Relaxed structures: WVS4

In WVS4, one V atom in 4 was replaced by Ga or Bi. All runs used one cell of 24 atoms, in which the atoms and the lattice relaxed.

Bi substituting for V in WVS4 (P-6m2), 1 in 4, spin-polarized, relaxed in PBE+D3(BJ) (VASP):
{"group": "P-6m2", "cell": {"a": 6.454, "c": 11.902}, "sites": [["Bi", "1b", 0, 0, 0.5], ["S", "2g", 0, 0, 0.1303], ["S", "2h", "1/3", "2/3", 0.3798], ["S", "6n", 0.0006, 0.5003, 0.1299], ["S", "6n", 0.3741, 0.187, 0.3672], ["V", "3k", 0.5052, 0.0104, 0.5], ["W", "1c", "1/3", "2/3", 0], ["W", "3j", 0.3334, 0.1667, 0]]}
